CrFe (P4/nmm)

CrFe was modelled from Cr (Im-3m) by making a 2 + 2 superlattice of Cr and Fe (001) planes.

VASP relaxed the cell in PBEsol, with PBE PAW potentials (Cr_pv, Fe), a 500 eV cutoff, Gaussian smearing of 0.1 eV. A copy was also relaxed with the machine-learned potential SevenNet-0.

Computing times, on virtual CPUs of a shared server
Method | k-points | Work | Runs | Total CPU time
PBEsol (VASP) | 14×14×5 to 19×19×19 | 5 cells of 1 to 6 atoms, relaxed, with plasma energy | 53 | 11 h
SevenNet-0 | n/a | 5 cells of 1 to 6 atoms, relaxed, some with elastic constants | 87 | 2 min
This crystal was computed as one of a series. A total includes any relaxation, mostly from another method's geometry, and further runs for band edges, spin states, other properties or references, whose cells and meshes can differ.

The plasma energy is the unscreened one, from the bands' slopes on the Fermi surface, which was sampled on a fine grid of its own, and not on the k-mesh. It is not the plasmon's energy, which is shifted by transitions between bands. Among metals that have been measured, Drude fits to optical data mostly come within 10% of such values for simple and noble metals. They are up to about 40% lower for transition metals and their compounds, and lower still for strongly correlated ones. The mean over directions is a root mean square. Bulk CrFe (2 + 2 superlattice) was computed with parallel spins. At its relaxed geometry under PBEsol, the lower of two antiparallel starts ends about 15 meV per magnetic atom lower, so the moment, gap and stability given are not the ground state's.

The crystal is tetragonal (P4/nmm). Its primitive cell in extended XYZ format, in Å:
4
Lattice="2.8298 0 0 0 2.8298 0 0 0 5.467" pbc="T T T"
Fe 0 0 5.466
Fe 1.415 1.415 1.367
Cr 0 0 2.742
Cr 1.415 1.415 4.092

Method | Formation energy (eV/atom) | Spin moment per atom (μB) | Volume per atom (Å³) | Drude plasma energy (mean over directions), in eV
PBEsol | 0.080 | 0.94 | 10.94 | 5.61
SevenNet-0 | −0.057 | n/a | 11.67 | n/a

It has no band gap in PBEsol, and the states at the Fermi level are mainly Cr d and Fe d.

At 0 K, SevenNet-0 finds no imaginary vibration in a supercell of 16 atoms. In PBEsol it is unstable against its elements.